Orthorhombic La2AuSi from first principles

This crystal was derived from La2AgSi (Pmmm) by replacing Ag by Au.

Method
Structure relaxed by r2SCAN in our DFT code. Relaxed separately: the hybrid HSE06 (our DFT code).

Computing times, on virtual CPUs of a shared AMD EPYC server
Method | k-points | One run
r2SCAN (our DFT code) | 11×10×5 | 49 s on 1 CPU
r2SCAN (VASP) | 11×10×5 | not given
r2SCAN+SOC (our DFT code) | 11×10×5 | 70 s on 1 CPU
HSE06 (our DFT code) | 9×8×4 | 62 s on 2 CPUs
One run is the wall time to compute the 4-atom cell from scratch, at fixed geometry with those k-points, plus any analysis of its bands, orbitals and charges, which differs between methods.

The plasma energy is the unscreened one, from the bands' slopes on the Fermi surface, which was sampled on a fine grid of its own, and not on the k-mesh. It is not the plasmon's energy, which is shifted by transitions between bands. Among metals that have been measured, Drude fits to optical data mostly come within 10% of such values for simple and noble metals. They are up to about 40% lower for transition metals and their compounds, and lower still for strongly correlated ones. The mean over directions is a root mean square. Spin-orbit coupling can matter with Au: in tests on metals with 5d elements, it lowered the plasma energy by 5% typically and 17% at most. The product ρλ of resistivity and mean free path follows from the Fermi surface alone, which was sampled on a fine grid of its own, and not on the k-mesh. It assumes one mean free path λ for all electrons, and gives neither ρ nor λ by itself. The smaller it is, the less resistivity a thin film's or wire's surfaces add. As a guide to real films it is rough: among metals that have been measured, fits to resistivity against thickness match it for some, and are larger for most, at times tenfold. The mean over directions is a harmonic one. Spin-orbit coupling can matter with Au: in tests on W and Pt, it raised ρλ by 10 to 25%. HSE06 tends to make a metal's bands too wide and its moments too large, so a GGA is often nearer to measurement.

Structure
The crystal is orthorhombic, Pmmm (No. 47), with a = 3.548 Å, b = 3.920 Å, c = 7.505 Å. Its sites are Si 1h (1/2, 1/2, 1/2); Au 1f (1/2, 1/2, 0); La 2q (0, 0, 0.263).

Stability
At 0 K, PBEsol in our DFT code finds an imaginary vibration in a supercell of 96 atoms, which may only come from too few k-points, though HSE06 finds no imaginary vibration at the zone centre. The machine-learned potential MACE-MPA-0 relaxes the crystal into a higher symmetry, or very nearly so.

Properties
Formation energy (eV/atom): r2SCAN gives −0.726, HSE06 gives −0.696
Volume per atom (Å³): r2SCAN gives 26.10, HSE06 gives 26.12
Drude plasma energy (mean over directions), in eV: r2SCAN gives 3.88
Resistivity times mean free path, ρλ (mean over directions), in 10⁻¹⁶ Ω m²: r2SCAN gives 19.6

It has no band gap in r2SCAN. It has none in HSE06 either. MS-B86bl in the program VASP has no result, as it failed a test of convergence.